Computed properties of U2N3I3 (Pm)

The starting structure is that of US3 (P2_1/m), with S replaced by equal parts of N and I in one ordered arrangement.

The geometry is from rVV10 (our DFT code, 420 eV cutoff) under symmetry constraints. Values from r2SCAN+rVV10 (our DFT code) follow a separate relaxation.

Computing times, on virtual CPUs of a shared AMD EPYC server
Method | k-points | One run
rVV10 (our DFT code) | 6×10×5 | 2.7 min on 4 CPUs
r2SCAN+rVV10 (our DFT code) | 6×10×5 | 92 s on 8 CPUs
HSE06 (VASP) | 4×6×3 | not given
One run is the wall time to compute the 8-atom cell from scratch, at fixed geometry with those k-points, plus any analysis of its bands, orbitals and charges, which differs between methods.

A machine-learned potential finds that this structure, once disturbed, distorts and gains at least 22 meV per atom. The formation energy's elemental references include the I2 molecule. In compounds of U, Np and Pu the orbital moment opposes the spin and is usually the larger, so a spin moment doesn't compare with a measured moment. A false metallic state tends to favour parallel spins. Real UO2, for one, is an antiferromagnet, and NpO2 and PuO2 have no ordered moment. Spin-orbit coupling is left out of the properties listed below, though it is strong in a 5f shell. rVV10: Without a Hubbard U, the 5f levels lie too near the Fermi level. r2SCAN+rVV10: A partly filled 5f shell can settle in one of several states, which need not be the lowest, nor the same in every cell. The spins were started parallel, and another order may lie lower. The geometry comes from the rVV10 functional, which tends to make lattice constants too large, by up to about 3%.

The crystal is monoclinic (Pm). Its primitive cell in extended XYZ format, in Å:
8
Lattice="6.1463 0 0.9807 0 3.7175 0 0.2308 0 8.3343" pbc="T T T"
N 6.075 0 2.373
N 3.214 1.859 0.926
N 5.926 1.859 8.96
I 5.654 1.859 5.235
I 2.737 0 3.404
I 2.33 0 6.966
U 1.018 1.859 1.237
U 4.47 0 0.806

Property | rVV10 | r2SCAN+rVV10
Formation energy (eV/atom) | −1.120 | −1.126
Spin moment per atom (μB) | 0.03 | 0.03
Volume per atom (Å³) | 23.70 | 22.91

r2SCAN-L in the program VASP has no result, as it failed a test of convergence. The hybrid HSEsol in our DFT code has no result, as its electronic state failed the program's own checks.